Relaxed structures: Ru3Ga4

Films of Ru3Ga4 with (001) faces were cut to different thicknesses. Each has the bulk's composition, and bare surfaces. The in-plane lattice was held at the bulk's, and all atoms relaxed.

The (001) surface of Ru3Ga4 (C2/m), 4.8 Å film, relaxed in PBEsol:
7
Lattice="6.1649 -0.0002 0 -1.3416 3.8396 0 0 0 16.2859" pbc="T T F"
Ru 3.59 1.254 6.558
Ga 1.591 2.71 6.844
Ga 4.238 3.635 7.268
Ru 1.669 0.583 8.143
Ga 3.923 1.371 9.018
Ga 0.405 2.296 9.442
Ru 4.571 3.751 9.728

The (001) surface of Ru3Ga4 (C2/m), 9.6 Å film, relaxed in PBEsol:
14
Lattice="6.1649 -0.0002 0 -1.3416 3.8396 0 0 0 21.0672" pbc="T T F"
Ru 3.633 1.269 6.591
Ga 1.61 2.717 6.853
Ga 4.295 3.655 7.175
Ru 1.665 0.582 8.152
Ga 4 1.398 8.984
Ga 0.874 2.46 9.645
Ru 4.764 3.819 9.781
Ru 5.065 1.77 11.286
Ga 2.79 3.129 11.422
Ga 1.006 0.351 12.083
Ru 3.341 1.167 12.915
Ga -0.631 1.934 13.892
Ga 2.054 2.872 14.214
Ru 1.373 0.48 14.476

The (001) surface of Ru3Ga4 (C2/m), 14.3 Å film, relaxed in PBEsol:
21
Lattice="6.1649 -0.0002 0 -1.3416 3.8396 0 0 0 25.8486" pbc="T T F"
Ru 3.653 1.276 6.605
Ga 1.625 2.722 6.847
Ga 4.303 3.658 7.184
Ru 1.672 0.584 8.145
Ga 3.974 1.388 9.012
Ga 0.901 2.469 9.646
Ru 4.764 3.819 9.778
Ru 5.112 1.786 11.279
Ga 2.826 3.142 11.457
Ga 1.078 0.377 12.049
Ru 3.337 1.166 12.924
Ga -0.568 1.956 13.8
Ga 2.507 3.03 14.392
Ru 1.562 0.546 14.57
Ru 0.569 2.353 16.071
Ga 4.432 3.703 16.202
Ga 2.701 0.944 16.837
Ru 5.002 1.748 17.703
Ga 1.03 2.514 18.664
Ga 3.708 3.45 19.001
Ru 3.022 1.056 19.244
